Relaxed structures from a DFT study of Ga on Si's site in Si (Fd-3m)

They can include metastable forms and reference structures, such as a clean host or a free molecule. Learned potentials proposed many of the starting structures, and made any amorphous part.

A periodic cell (GaSi53, charge -1), relaxed in r2SCAN:
54
Lattice="8.1665 -8.1665 0 8.1665 0 8.1665 0 -8.1665 8.1665" pbc="T T T"
Si 7.472 -6.108 2.043
Si 4.764 -3.403 2.036
Si 2.058 -0.694 2.043
Si 8.868 -10.206 3.4
Si 6.128 -7.464 3.401
Si 3.402 -4.762 3.412
Si 7.49 -8.844 4.743
Si 10.207 -6.126 4.745
Si 4.763 -6.134 4.762
Si 2.031 -3.402 4.764
Si 7.496 -3.401 4.761
Si 4.766 -0.669 4.763
Si 8.865 -12.932 6.128
Si 6.129 -10.203 6.12
Si 11.574 -10.211 6.127
Si 3.403 -7.468 6.127
Si 8.846 -7.484 6.121
Si 6.121 -4.76 6.126
Si 7.485 -11.575 7.476
Si 4.756 -8.848 7.477
Si 10.209 -8.845 7.48
Si 2.05 -6.118 7.472
Si 7.486 -6.123 7.482
Si 12.938 -6.121 7.477
Si 4.764 -3.403 7.496
Si 10.213 -3.394 7.476
Si 7.479 -0.687 7.467
Si 11.565 -12.935 8.829
Si 8.845 -10.211 8.846
Si 14.296 -10.201 8.825
Si 6.12 -7.488 8.846
Si 11.574 -7.483 8.846
Si 8.851 -4.758 8.846
Ga 8.847 -15.652 8.854
Si 6.12 -12.924 8.862
Si 3.41 -10.214 8.864
Si 10.207 -11.579 10.2
Si 7.487 -8.846 10.205
Si 12.945 -8.842 10.199
Si 4.753 -6.126 10.2
Si 10.209 -6.124 10.205
Si 7.489 -3.388 10.198
Si 11.569 -15.671 11.568
Si 8.829 -12.931 11.568
Si 14.294 -12.93 11.559
Si 6.124 -10.207 11.577
Si 11.57 -10.204 11.559
Si 8.848 -7.486 11.577
Si 12.932 -11.567 12.918
Si 10.213 -8.85 12.932
Si 7.484 -6.12 12.931
Si 14.293 -15.667 14.293
Si 11.568 -12.932 14.286
Si 8.831 -10.208 14.292

A periodic cell (GaSi53, charge +1), relaxed in r2SCAN:
54
Lattice="8.1665 -8.1665 0 8.1665 0 8.1665 0 -8.1665 8.1665" pbc="T T T"
Si 4.763 -3.402 2.047
Si 7.472 -6.109 2.104
Si 2.058 -0.694 2.103
Si 8.848 -10.215 3.399
Si 6.118 -7.485 3.399
Si 3.399 -4.767 3.387
Si 7.486 -8.847 4.77
Si 4.76 -6.125 4.768
Si 10.212 -6.12 4.774
Si 2.041 -3.408 4.769
Si 7.486 -3.397 4.769
Si 4.769 -0.68 4.768
Si 8.862 -12.931 6.11
Si 6.124 -10.208 6.12
Si 11.574 -10.213 6.112
Si 3.401 -7.47 6.109
Si 8.848 -7.485 6.117
Si 6.119 -4.758 6.113
Si 7.497 -11.571 7.485
Si 4.762 -8.835 7.484
Si 10.212 -8.849 7.483
Si 2.062 -6.106 7.482
Si 7.484 -6.12 7.483
Si 12.936 -6.134 7.487
Si 4.763 -3.402 7.5
Si 10.199 -3.396 7.487
Si 7.467 -0.698 7.48
Ga 8.845 -15.651 8.807
Si 6.137 -12.94 8.827
Si 11.572 -12.928 8.825
Si 3.393 -10.194 8.826
Si 8.853 -10.209 8.84
Si 14.29 -10.21 8.822
Si 6.124 -7.479 8.839
Si 11.571 -7.49 8.84
Si 8.842 -4.761 8.84
Si 10.214 -11.571 10.208
Si 12.936 -8.85 10.206
Si 7.49 -8.843 10.201
Si 4.761 -6.119 10.209
Si 10.205 -6.128 10.202
Si 7.484 -3.397 10.206
Si 11.577 -15.651 11.566
Si 8.849 -12.921 11.567
Si 14.294 -12.929 11.56
Si 6.128 -10.204 11.552
Si 11.57 -10.205 11.56
Si 8.847 -7.486 11.561
Si 12.932 -11.568 12.932
Si 10.208 -8.844 12.936
Si 7.489 -6.125 12.936
Si 14.292 -15.667 14.273
Si 11.573 -12.927 14.289
Si 8.834 -10.207 14.273

A periodic cell (GaSi53, atomic moments summing to 0.5 μB), relaxed in r2SCAN:
54
Lattice="8.1665 -8.1665 0 8.1665 0 8.1665 0 -8.1665 8.1665" pbc="T T T"
Si 4.764 -3.403 2.041
Si 7.472 -6.108 2.076
Si 2.059 -0.694 2.075
Si 8.859 -10.211 3.4
Si 6.123 -7.474 3.401
Si 3.401 -4.763 3.401
Si 7.488 -8.846 4.756
Si 4.761 -6.13 4.766
Si 10.209 -6.123 4.759
Si 2.036 -3.405 4.768
Si 7.491 -3.398 4.765
Si 4.767 -0.675 4.766
Si 8.863 -12.932 6.119
Si 6.127 -10.205 6.121
Si 11.574 -10.212 6.12
Si 3.4 -7.469 6.118
Si 8.847 -7.485 6.119
Si 6.121 -4.76 6.119
Si 7.491 -11.574 7.48
Si 4.758 -8.842 7.48
Si 10.21 -8.847 7.482
Si 2.055 -6.112 7.478
Si 7.486 -6.122 7.483
Si 12.937 -6.128 7.48
Si 4.764 -3.403 7.497
Si 10.206 -3.395 7.48
Si 7.473 -0.692 7.474
Ga 8.846 -15.653 8.831
Si 6.129 -12.932 8.843
Si 11.568 -12.931 8.826
Si 3.401 -10.205 8.844
Si 8.848 -10.21 8.843
Si 14.293 -10.206 8.823
Si 6.122 -7.485 8.843
Si 11.573 -7.486 8.843
Si 8.848 -4.759 8.844
Si 10.21 -11.576 10.204
Si 7.489 -8.844 10.204
Si 12.942 -8.845 10.202
Si 4.757 -6.123 10.203
Si 10.208 -6.125 10.205
Si 7.486 -3.392 10.202
Si 11.574 -15.661 11.568
Si 8.839 -12.926 11.568
Si 14.293 -12.929 11.558
Si 6.126 -10.206 11.564
Si 11.57 -10.205 11.558
Si 8.848 -7.485 11.57
Si 12.933 -11.566 12.925
Si 10.212 -8.848 12.934
Si 7.485 -6.122 12.933
Si 14.293 -15.667 14.282
Si 11.571 -12.929 14.286
Si 8.832 -10.207 14.282

A periodic cell (GaSi127, charge +1), relaxed in r2SCAN:
128
Lattice="10.8887 -10.8887 0 10.8887 0 10.8887 0 -10.8887 10.8887" pbc="T T T"
Si 7.493 -6.132 2.045
Si 4.757 -3.396 2.045
Si 10.201 -8.839 2.085
Si 2.051 -0.688 2.085
Si 11.574 -12.933 3.406
Si 8.844 -10.203 3.406
Si 6.125 -7.487 3.396
Si 3.402 -4.764 3.396
Si 10.209 -11.569 4.772
Si 7.482 -8.847 4.773
Si 12.932 -8.846 4.773
Si 4.758 -6.131 4.769
Si 10.208 -6.119 4.773
Si 2.043 -3.407 4.773
Si 7.491 -3.398 4.769
Si 4.769 -0.68 4.773
Si 11.573 -15.649 6.122
Si 8.848 -12.929 6.126
Si 14.296 -12.934 6.121
Si 6.129 -10.204 6.121
Si 11.57 -10.208 6.125
Si 3.397 -7.491 6.122
Si 8.843 -7.481 6.122
Si 6.124 -4.764 6.112
Si 10.209 -14.294 7.492
Si 7.484 -11.568 7.492
Si 12.934 -11.572 7.49
Si 4.768 -8.851 7.485
Si 10.206 -8.844 7.49
Si 15.657 -8.847 7.492
Si 2.038 -6.122 7.486
Si 7.482 -6.121 7.494
Si 12.931 -6.121 7.492
Si 4.768 -3.407 7.494
Si 10.211 -3.406 7.485
Si 7.483 -0.678 7.485
Si 11.585 -18.373 8.836
Si 8.85 -15.655 8.848
Si 14.291 -15.655 8.844
Si 6.123 -12.928 8.848
Si 11.57 -12.931 8.845
Si 17.015 -12.93 8.844
Si 3.405 -10.192 8.836
Si 8.847 -10.207 8.845
Si 14.293 -10.209 8.844
Si 6.122 -7.486 8.844
Si 11.569 -7.485 8.844
Si 8.848 -4.762 8.844
Si 10.219 -17.019 10.213
Si 7.485 -14.292 10.215
Si 12.932 -14.291 10.212
Si 4.759 -11.558 10.212
Si 10.207 -11.571 10.212
Si 15.652 -11.571 10.212
Si 18.382 -8.858 10.213
Si 2.058 -8.832 10.204
Si 7.487 -8.845 10.212
Si 12.932 -8.846 10.212
Si 4.768 -6.121 10.217
Si 10.207 -6.125 10.212
Si 15.655 -6.123 10.215
Si 7.482 -3.407 10.216
Si 12.92 -3.395 10.213
Si 10.193 -0.695 10.205
Ga 11.57 -21.096 11.544
Si 8.861 -18.388 11.563
Si 14.296 -18.37 11.553
Si 6.125 -15.652 11.568
Si 11.575 -15.655 11.568
Si 17.014 -15.652 11.56
Si 3.39 -12.915 11.563
Si 8.846 -12.931 11.57
Si 14.294 -12.933 11.569
Si 19.731 -12.935 11.552
Si 6.123 -10.202 11.568
Si 11.569 -10.208 11.565
Si 17.016 -10.215 11.567
Si 8.845 -7.483 11.569
Si 14.293 -7.485 11.569
Si 11.563 -4.761 11.567
Si 12.935 -17.018 12.934
Si 10.211 -14.293 12.931
Si 15.657 -14.294 12.935
Si 7.484 -11.567 12.931
Si 12.931 -11.57 12.933
Si 18.381 -11.572 12.933
Si 4.76 -8.843 12.934
Si 10.208 -8.847 12.933
Si 15.655 -8.849 12.93
Si 7.484 -6.121 12.935
Si 12.928 -6.122 12.93
Si 10.206 -3.396 12.933
Si 14.296 -21.101 14.294
Si 11.566 -18.371 14.294
Si 17.014 -18.375 14.289
Si 8.847 -15.653 14.284
Si 14.291 -15.653 14.289
Si 19.738 -15.65 14.289
Si 6.124 -12.93 14.284
Si 11.57 -12.933 14.287
Si 17.016 -12.929 14.289
Si 8.845 -10.207 14.287
Si 14.294 -10.209 14.287
Si 11.568 -7.483 14.287
Si 15.652 -17.014 15.658
Si 12.93 -14.292 15.659
Si 18.377 -14.289 15.658
Si 10.211 -11.566 15.651
Si 15.655 -11.567 15.659
Si 7.485 -8.848 15.659
Si 12.928 -8.85 15.651
Si 10.21 -6.123 15.659
Si 17.01 -21.1 17.01
Si 14.292 -18.375 17.015
Si 19.736 -18.374 17.012
Si 11.566 -15.656 17.01
Si 17.014 -15.652 17.009
Si 8.852 -12.926 17.009
Si 14.292 -12.93 17.012
Si 11.569 -10.208 17.011
Si 18.375 -17.012 18.382
Si 15.654 -14.292 18.382
Si 12.929 -11.568 18.384
Si 10.21 -8.849 18.384
Si 19.734 -21.114 19.724
Si 17.018 -18.377 19.737
Si 14.29 -15.649 19.737
Si 11.553 -12.932 19.724

A periodic cell (GaSi127, atomic moments summing to 0.5 μB), relaxed in r2SCAN:
128
Lattice="10.8887 -10.8887 0 10.8887 0 10.8887 0 -10.8887 10.8887" pbc="T T T"
Si 7.486 -6.126 2.043
Si 4.763 -3.403 2.043
Si 10.197 -8.836 2.069
Si 2.052 -0.69 2.069
Si 11.582 -12.934 3.406
Si 8.843 -10.196 3.407
Si 6.122 -7.488 3.4
Si 3.401 -4.766 3.4
Si 10.209 -11.569 4.761
Si 7.48 -8.848 4.771
Si 12.93 -8.847 4.762
Si 4.76 -6.129 4.767
Si 10.208 -6.119 4.771
Si 2.041 -3.408 4.771
Si 7.488 -3.4 4.767
Si 4.769 -0.68 4.771
Si 11.574 -15.652 6.123
Si 8.85 -12.928 6.124
Si 14.293 -12.932 6.125
Si 6.126 -10.203 6.124
Si 11.569 -10.209 6.12
Si 3.398 -7.49 6.124
Si 8.845 -7.485 6.125
Si 6.124 -4.765 6.121
Si 10.208 -14.294 7.486
Si 7.483 -11.57 7.486
Si 12.93 -11.569 7.487
Si 4.767 -8.851 7.483
Si 10.209 -8.848 7.487
Si 15.655 -8.847 7.486
Si 2.038 -6.122 7.484
Si 7.484 -6.124 7.491
Si 12.931 -6.122 7.487
Si 4.765 -3.405 7.492
Si 10.21 -3.406 7.483
Si 7.482 -0.678 7.483
Si 11.586 -18.373 8.84
Si 8.849 -15.655 8.849
Si 14.289 -15.654 8.848
Si 6.122 -12.928 8.849
Si 11.569 -12.931 8.845
Si 17.014 -12.93 8.848
Si 3.404 -10.191 8.84
Si 8.846 -10.209 8.845
Si 14.292 -10.208 8.845
Si 6.123 -7.488 8.847
Si 11.569 -7.485 8.845
Si 8.848 -4.764 8.847
Si 10.213 -17.023 10.208
Si 7.485 -14.293 10.21
Si 12.928 -14.292 10.211
Si 4.754 -11.564 10.208
Si 10.207 -11.57 10.209
Si 15.652 -11.568 10.211
Si 18.384 -8.853 10.209
Si 2.054 -8.835 10.201
Si 7.485 -8.849 10.211
Si 12.931 -8.847 10.209
Si 4.767 -6.122 10.214
Si 10.21 -6.125 10.211
Si 15.654 -6.124 10.21
Si 7.481 -3.407 10.213
Si 12.925 -3.393 10.209
Si 10.195 -0.693 10.201
Ga 11.569 -21.097 11.558
Si 8.851 -18.379 11.575
Si 14.294 -18.371 11.553
Si 6.125 -15.653 11.57
Si 11.571 -15.66 11.568
Si 17.013 -15.653 11.562
Si 3.398 -12.926 11.575
Si 8.846 -12.932 11.57
Si 14.293 -12.932 11.569
Si 19.731 -12.934 11.552
Si 6.118 -10.207 11.568
Si 11.569 -10.209 11.568
Si 17.02 -10.212 11.568
Si 8.845 -7.485 11.569
Si 14.292 -7.486 11.569
Si 11.566 -4.757 11.568
Si 12.931 -17.023 12.931
Si 10.211 -14.293 12.928
Si 15.655 -14.294 12.932
Si 7.484 -11.566 12.928
Si 12.93 -11.57 12.931
Si 18.385 -11.57 12.931
Si 15.654 -8.851 12.927
Si 4.755 -8.847 12.931
Si 10.207 -8.847 12.931
Si 7.483 -6.122 12.932
Si 12.927 -6.124 12.927
Si 10.207 -3.393 12.93
Si 14.295 -21.109 14.296
Si 11.557 -18.371 14.296
Si 17.01 -18.377 14.288
Si 8.847 -15.651 14.288
Si 14.289 -15.655 14.288
Si 19.738 -15.65 14.288
Si 6.126 -12.93 14.288
Si 11.569 -12.932 14.291
Si 17.017 -12.928 14.288
Si 8.845 -10.209 14.29
Si 14.293 -10.209 14.29
Si 11.569 -7.484 14.29
Si 15.651 -17.015 15.653
Si 12.93 -14.294 15.655
Si 18.377 -14.29 15.653
Si 10.212 -11.565 15.653
Si 15.655 -11.569 15.655
Si 12.926 -8.851 15.652
Si 7.483 -8.848 15.655
Si 10.208 -6.123 15.655
Si 17.012 -21.102 17.012
Si 14.289 -18.377 17.012
Si 19.735 -18.375 17.014
Si 11.564 -15.654 17.012
Si 17.013 -15.652 17.009
Si 8.85 -12.927 17.011
Si 14.291 -12.93 17.013
Si 11.569 -10.209 17.019
Si 18.374 -17.013 18.377
Si 15.653 -14.292 18.377
Si 12.931 -11.57 18.384
Si 10.207 -8.847 18.384
Si 19.733 -21.115 19.728
Si 17.017 -18.378 19.738
Si 14.289 -15.65 19.738
Si 11.551 -12.933 19.728

A periodic cell (GaSi127, charge -1), relaxed in r2SCAN:
128
Lattice="10.8887 -10.8887 0 10.8887 0 10.8887 0 -10.8887 10.8887" pbc="T T T"
Si 7.485 -6.123 2.032
Si 4.766 -3.404 2.032
Si 10.2 -8.839 2.051
Si 2.05 -0.689 2.051
Si 11.584 -12.93 3.402
Si 8.847 -10.193 3.402
Si 6.131 -7.483 3.405
Si 3.406 -4.758 3.405
Si 10.211 -11.566 4.754
Si 7.484 -8.855 4.767
Si 12.928 -8.85 4.753
Si 4.763 -6.126 4.763
Si 10.217 -6.123 4.766
Si 2.034 -3.405 4.766
Si 7.488 -3.401 4.763
Si 4.766 -0.673 4.766
Si 11.571 -15.652 6.124
Si 8.852 -12.926 6.12
Si 14.294 -12.933 6.12
Si 6.125 -10.207 6.124
Si 11.57 -10.208 6.122
Si 3.406 -7.483 6.13
Si 8.845 -7.483 6.12
Si 6.125 -4.764 6.124
Si 10.207 -14.291 7.485
Si 7.487 -11.571 7.485
Si 12.932 -11.571 7.482
Si 4.767 -8.856 7.483
Si 10.207 -8.845 7.482
Si 15.653 -8.845 7.485
Si 2.033 -6.122 7.483
Si 7.487 -6.125 7.487
Si 12.933 -6.125 7.485
Si 4.764 -3.402 7.486
Si 10.218 -3.406 7.483
Si 7.483 -0.672 7.483
Si 11.584 -18.374 8.847
Si 8.851 -15.656 8.85
Si 14.294 -15.657 8.844
Si 6.122 -12.927 8.849
Si 11.571 -12.931 8.846
Si 17.018 -12.932 8.844
Si 3.403 -10.194 8.847
Si 8.847 -10.206 8.846
Si 14.293 -10.21 8.846
Si 6.121 -7.484 8.844
Si 11.568 -7.485 8.845
Si 8.846 -4.759 8.844
Si 10.21 -17.022 10.21
Si 7.485 -14.293 10.206
Si 12.932 -14.295 10.207
Si 4.756 -11.568 10.21
Si 10.207 -11.57 10.207
Si 15.658 -11.57 10.207
Si 2.052 -8.838 10.198
Si 7.483 -8.846 10.207
Si 12.933 -8.846 10.206
Si 18.385 -8.849 10.209
Si 4.768 -6.122 10.215
Si 10.208 -6.121 10.206
Si 15.654 -6.124 10.206
Si 7.483 -3.406 10.215
Si 12.929 -3.394 10.21
Si 10.199 -0.69 10.198
Ga 11.57 -21.096 11.568
Si 8.849 -18.376 11.584
Si 14.292 -18.374 11.552
Si 6.125 -15.652 11.571
Si 11.568 -15.654 11.569
Si 17.014 -15.652 11.568
Si 3.402 -12.928 11.583
Si 8.846 -12.931 11.57
Si 14.293 -12.93 11.566
Si 19.736 -12.931 11.552
Si 6.123 -10.209 11.569
Si 11.57 -10.208 11.568
Si 17.017 -10.206 11.569
Si 8.847 -7.485 11.566
Si 14.293 -7.484 11.57
Si 11.571 -4.761 11.569
Si 12.928 -17.023 12.927
Si 10.206 -14.295 12.932
Si 15.653 -14.291 12.931
Si 7.483 -11.572 12.932
Si 12.932 -11.57 12.931
Si 18.384 -11.567 12.926
Si 4.755 -8.849 12.927
Si 10.208 -8.847 12.93
Si 15.657 -8.844 12.933
Si 7.487 -6.125 12.931
Si 12.933 -6.121 12.933
Si 10.211 -3.393 12.927
Si 14.292 -21.112 14.29
Si 11.554 -18.374 14.29
Si 17.01 -18.379 14.286
Si 8.845 -15.658 14.293
Si 14.287 -15.656 14.286
Si 19.74 -15.649 14.286
Si 6.12 -12.933 14.293
Si 11.568 -12.931 14.291
Si 17.018 -12.926 14.286
Si 8.847 -10.21 14.292
Si 14.292 -10.206 14.291
Si 11.571 -7.485 14.291
Si 15.652 -17.015 15.65
Si 12.932 -14.291 15.652
Si 18.376 -14.29 15.65
Si 10.207 -11.571 15.656
Si 15.653 -11.57 15.652
Si 7.486 -8.846 15.652
Si 12.933 -8.844 15.656
Si 10.208 -6.124 15.652
Si 17.013 -21.098 17.013
Si 14.288 -18.379 17.008
Si 19.741 -18.379 17.016
Si 11.569 -15.653 17.012
Si 17.014 -15.653 17.011
Si 8.845 -12.932 17.019
Si 14.288 -12.926 17.016
Si 11.569 -10.208 17.014
Si 18.376 -17.015 18.374
Si 15.652 -14.291 18.374
Si 12.928 -11.566 18.383
Si 10.211 -8.849 18.383
Si 19.737 -21.112 19.735
Si 17.018 -18.378 19.739
Si 14.288 -15.649 19.738
Si 11.555 -12.93 19.735

A periodic cell (GaSi53, charge +1), relaxed in HSE06:
54
Lattice="8.1665 -8.1665 0 8.1665 0 8.1665 0 -8.1665 8.1665" pbc="T T T"
Si 7.471 -6.108 2.115
Si 4.764 -3.402 2.052
Si 2.06 -0.694 2.115
Si 8.841 -10.216 3.401
Si 6.116 -7.49 3.402
Si 3.396 -4.769 3.385
Si 7.486 -8.848 4.777
Si 4.76 -6.122 4.768
Si 10.211 -6.121 4.779
Si 2.044 -3.407 4.768
Si 7.483 -3.397 4.769
Si 4.768 -0.683 4.769
Si 8.86 -12.931 6.106
Si 6.123 -10.21 6.124
Si 11.572 -10.212 6.116
Si 3.402 -7.471 6.106
Si 8.847 -7.485 6.121
Si 6.122 -4.761 6.115
Si 7.501 -11.569 7.484
Si 4.764 -8.831 7.484
Si 10.211 -8.848 7.484
Si 2.067 -6.102 7.479
Si 7.485 -6.121 7.484
Si 12.933 -6.137 7.485
Si 4.765 -3.403 7.496
Si 10.196 -3.399 7.485
Si 7.463 -0.701 7.48
Ga 8.847 -15.651 8.794
Si 6.139 -12.943 8.817
Si 11.574 -12.925 8.827
Si 3.391 -10.193 8.817
Si 8.853 -10.206 8.841
Si 14.287 -10.212 8.827
Si 6.126 -7.479 8.841
Si 11.569 -7.492 8.84
Si 8.842 -4.763 8.84
Si 10.214 -11.568 10.205
Si 12.932 -8.85 10.205
Si 7.492 -8.841 10.2
Si 4.765 -6.118 10.205
Si 10.204 -6.129 10.199
Si 7.482 -3.401 10.204
Si 11.581 -15.644 11.569
Si 8.855 -12.92 11.569
Si 14.292 -12.928 11.562
Si 6.13 -10.202 11.551
Si 11.571 -10.207 11.562
Si 8.848 -7.485 11.561
Si 12.933 -11.566 12.932
Si 10.208 -8.843 12.932
Si 7.489 -6.126 12.932
Si 14.292 -15.665 14.271
Si 11.575 -12.925 14.289
Si 8.835 -10.207 14.271

A periodic cell (GaSi53, net moment 1 μB), relaxed in HSE06:
54
Lattice="8.1665 -8.1665 0 8.1665 0 8.1665 0 -8.1665 8.1665" pbc="T T T"
Si 4.764 -3.401 2.043
Si 7.473 -6.11 2.086
Si 2.057 -0.693 2.087
Si 8.85 -10.213 3.405
Si 6.118 -7.482 3.403
Si 3.401 -4.767 3.398
Si 7.487 -8.844 4.763
Si 4.763 -6.128 4.765
Si 10.21 -6.122 4.764
Si 2.039 -3.405 4.764
Si 7.489 -3.4 4.766
Si 4.766 -0.678 4.765
Si 8.86 -12.929 6.117
Si 6.124 -10.209 6.121
Si 11.572 -10.212 6.121
Si 3.403 -7.472 6.117
Si 8.849 -7.485 6.124
Si 6.12 -4.759 6.122
Si 7.494 -11.569 7.481
Si 4.765 -8.838 7.48
Si 10.212 -8.848 7.481
Si 2.059 -6.108 7.471
Si 7.485 -6.122 7.48
Si 12.934 -6.131 7.48
Si 4.764 -3.401 7.495
Si 10.202 -3.399 7.481
Si 7.47 -0.695 7.471
Ga 8.848 -15.652 8.818
Si 6.131 -12.935 8.837
Si 11.57 -12.93 8.828
Si 3.398 -10.2 8.836
Si 8.851 -10.208 8.846
Si 14.292 -10.208 8.828
Si 6.125 -7.481 8.846
Si 11.57 -7.487 8.845
Si 8.844 -4.763 8.844
Si 10.213 -11.572 10.201
Si 7.488 -8.845 10.2
Si 12.936 -8.848 10.2
Si 4.76 -6.119 10.202
Si 10.207 -6.125 10.2
Si 7.485 -3.397 10.201
Si 11.577 -15.654 11.571
Si 8.845 -12.922 11.57
Si 14.296 -12.931 11.564
Si 6.128 -10.205 11.564
Si 11.568 -10.204 11.564
Si 8.847 -7.485 11.565
Si 12.932 -11.568 12.921
Si 10.207 -8.843 12.93
Si 7.489 -6.125 12.931
Si 14.291 -15.665 14.281
Si 11.572 -12.927 14.288
Si 8.835 -10.208 14.281

A periodic cell (GaSi53, charge -1), relaxed in HSE06:
54
Lattice="8.1665 -8.1665 0 8.1665 0 8.1665 0 -8.1665 8.1665" pbc="T T T"
Si 7.472 -6.108 2.043
Si 4.764 -3.403 2.036
Si 2.058 -0.694 2.043
Si 8.868 -10.206 3.4
Si 6.128 -7.464 3.401
Si 3.402 -4.762 3.412
Si 7.49 -8.844 4.743
Si 10.207 -6.126 4.745
Si 4.763 -6.134 4.762
Si 2.031 -3.402 4.764
Si 7.496 -3.401 4.761
Si 4.766 -0.669 4.763
Si 8.865 -12.932 6.128
Si 6.129 -10.203 6.12
Si 11.574 -10.211 6.127
Si 3.403 -7.468 6.127
Si 8.846 -7.484 6.121
Si 6.121 -4.76 6.126
Si 7.485 -11.575 7.476
Si 4.756 -8.848 7.477
Si 10.209 -8.845 7.48
Si 2.05 -6.118 7.472
Si 7.486 -6.123 7.482
Si 12.938 -6.121 7.477
Si 4.764 -3.403 7.496
Si 10.213 -3.394 7.476
Si 7.479 -0.687 7.467
Si 11.565 -12.935 8.829
Si 8.845 -10.211 8.846
Si 14.296 -10.201 8.825
Si 6.12 -7.488 8.846
Si 11.574 -7.483 8.846
Si 8.851 -4.758 8.846
Ga 8.847 -15.652 8.854
Si 6.12 -12.924 8.862
Si 3.41 -10.214 8.864
Si 10.207 -11.579 10.2
Si 7.487 -8.846 10.205
Si 12.945 -8.842 10.199
Si 4.753 -6.126 10.2
Si 10.209 -6.124 10.205
Si 7.489 -3.388 10.198
Si 11.569 -15.671 11.568
Si 8.829 -12.931 11.568
Si 14.294 -12.93 11.559
Si 6.124 -10.207 11.577
Si 11.57 -10.204 11.559
Si 8.848 -7.486 11.577
Si 12.932 -11.567 12.918
Si 10.213 -8.85 12.932
Si 7.484 -6.12 12.931
Si 14.293 -15.667 14.293
Si 11.568 -12.932 14.286
Si 8.831 -10.208 14.292

A periodic cell (GaSi53, charge +1), relaxed in DD-RSH-CAM:
54
Lattice="8.1665 -8.1665 0 8.1665 0 8.1665 0 -8.1665 8.1665" pbc="T T T"
Si 7.463 -6.1 2.119
Si 4.764 -3.402 2.052
Si 2.068 -0.702 2.119
Si 8.842 -10.218 3.403
Si 6.114 -7.49 3.404
Si 3.396 -4.769 3.385
Si 7.485 -8.848 4.776
Si 4.76 -6.122 4.768
Si 10.212 -6.121 4.778
Si 2.045 -3.407 4.768
Si 7.483 -3.396 4.769
Si 4.768 -0.683 4.769
Si 8.86 -12.929 6.105
Si 6.123 -10.209 6.124
Si 11.572 -10.212 6.116
Si 3.404 -7.471 6.105
Si 8.847 -7.485 6.121
Si 6.121 -4.761 6.115
Si 7.501 -11.569 7.484
Si 4.764 -8.832 7.483
Si 10.211 -8.848 7.484
Si 2.071 -6.097 7.474
Si 7.485 -6.121 7.484
Si 12.933 -6.137 7.484
Si 4.764 -3.403 7.496
Si 10.197 -3.399 7.484
Si 7.458 -0.706 7.474
Ga 8.847 -15.651 8.8
Si 6.135 -12.94 8.817
Si 11.575 -12.924 8.827
Si 3.394 -10.196 8.817
Si 8.853 -10.207 8.841
Si 14.285 -10.213 8.826
Si 6.126 -7.48 8.84
Si 11.57 -7.491 8.84
Si 8.842 -4.763 8.84
Si 10.214 -11.568 10.205
Si 7.492 -8.841 10.2
Si 12.933 -8.85 10.205
Si 4.765 -6.118 10.205
Si 10.204 -6.129 10.199
Si 7.482 -3.4 10.204
Si 11.582 -15.645 11.57
Si 8.854 -12.918 11.571
Si 14.292 -12.928 11.562
Si 6.13 -10.202 11.551
Si 11.571 -10.207 11.562
Si 8.848 -7.485 11.561
Si 12.933 -11.566 12.932
Si 10.208 -8.844 12.932
Si 7.489 -6.126 12.932
Si 14.29 -15.665 14.269
Si 11.575 -12.925 14.289
Si 8.836 -10.209 14.27

A periodic cell (GaSi53, net moment 1 μB), relaxed in DD-RSH-CAM:
54
Lattice="8.1665 -8.1665 0 8.1665 0 8.1665 0 -8.1665 8.1665" pbc="T T T"
Si 4.764 -3.401 2.043
Si 7.465 -6.102 2.089
Si 2.065 -0.701 2.09
Si 8.851 -10.214 3.406
Si 6.117 -7.481 3.404
Si 3.401 -4.767 3.399
Si 7.487 -8.844 4.762
Si 4.762 -6.128 4.766
Si 10.21 -6.122 4.763
Si 2.04 -3.405 4.764
Si 7.488 -3.399 4.766
Si 4.766 -0.678 4.765
Si 8.86 -12.927 6.115
Si 6.125 -10.208 6.121
Si 11.572 -10.212 6.121
Si 3.405 -7.473 6.116
Si 8.849 -7.485 6.123
Si 6.12 -4.759 6.122
Si 7.493 -11.569 7.481
Si 4.765 -8.839 7.48
Si 10.212 -8.848 7.482
Si 2.063 -6.104 7.466
Si 7.485 -6.122 7.48
Si 12.934 -6.13 7.48
Si 4.764 -3.401 7.495
Si 10.202 -3.399 7.48
Si 7.465 -0.7 7.466
Ga 8.847 -15.653 8.823
Si 6.128 -12.932 8.837
Si 11.571 -12.928 8.828
Si 3.401 -10.204 8.836
Si 8.851 -10.208 8.845
Si 14.291 -10.209 8.828
Si 6.125 -7.481 8.846
Si 11.571 -7.487 8.845
Si 8.844 -4.763 8.844
Si 10.213 -11.572 10.201
Si 7.488 -8.844 10.2
Si 12.936 -8.848 10.2
Si 4.76 -6.12 10.202
Si 10.207 -6.125 10.201
Si 7.486 -3.396 10.201
Si 11.578 -15.655 11.572
Si 8.845 -12.921 11.572
Si 14.296 -12.931 11.563
Si 6.128 -10.205 11.564
Si 11.568 -10.204 11.564
Si 8.847 -7.485 11.565
Si 12.932 -11.568 12.922
Si 10.208 -8.843 12.93
Si 7.489 -6.125 12.931
Si 14.289 -15.665 14.279
Si 11.572 -12.927 14.288
Si 8.835 -10.21 14.28
